HfCrN2 (Pmm2)

This crystal was modelled from NbWN2 (Pmm2; itself made from WN by substitution) by replacing W by Cr, then replacing Nb by Hf.

How was it computed?
The geometry is from PBEsol (Quantum ESPRESSO, 50 Ry cutoff) under symmetry constraints. Values from the machine-learned potential PET-OMat-S and PBE (VASP) follow a separate relaxation.

Computing times, on virtual CPUs of a shared server
Method | k-points | One run
PBEsol (Quantum ESPRESSO) | 14×14×8 | 96 s on 4 CPUs
PBE (VASP) | 14×14×8 | not given
PET-OMat-S | n/a | under 1 s on 1 CPU
One run is the wall time to compute the 4-atom cell from scratch, at fixed geometry with those k-points, plus any analysis of its bands, orbitals and charges, which differs between methods.

The properties listed below are for a state with no moment on Cr. The Fermi velocity is from interpolated bands, which at times puts it 10 to 20% too low. The density of states is a broadened average over interpolated bands, and can be 20% or more from the value at the Fermi level itself.

Where are the atoms?
data_HfCrN2
_symmetry_space_group_name_H-M 'Pmm2'
_symmetry_Int_Tables_number 25
_cell_length_a 2.755
_cell_length_b 2.878
_cell_length_c 4.921
_cell_angle_alpha 90
_cell_angle_beta 90
_cell_angle_gamma 90
loop_
_atom_site_label
_atom_site_fract_x
_atom_site_fract_y
_atom_site_fract_z
N1 0 0.5 0.1878
N2 0 0 0.6509
Hf1 0.5 0 0.9988
Cr1 0.5 0.5 0.4958

What does the calculation predict?
Property | Method and value
Formation energy (eV/atom) | PBEsol gives −1.076, PET-OMat-S gives −0.912, PBE gives −0.879
Volume per atom (Å³) | PBEsol gives 9.76, PET-OMat-S gives 9.99, PBE gives 10.06
Bulk modulus (GPa) | PET-OMat-S gives 230
Density of states at E_F (states/eV per atom) | PBEsol gives 0.22, PBE gives 0.24
Mean Fermi velocity (10⁵ m/s) | PBEsol gives 2.3, PBE gives 2.2

It has no band gap in PBEsol, and the states at the Fermi level are mainly Cr d.

What is known of its stability?
At 0 K, PET-OMat-S finds no imaginary vibration in a supercell of 32 atoms.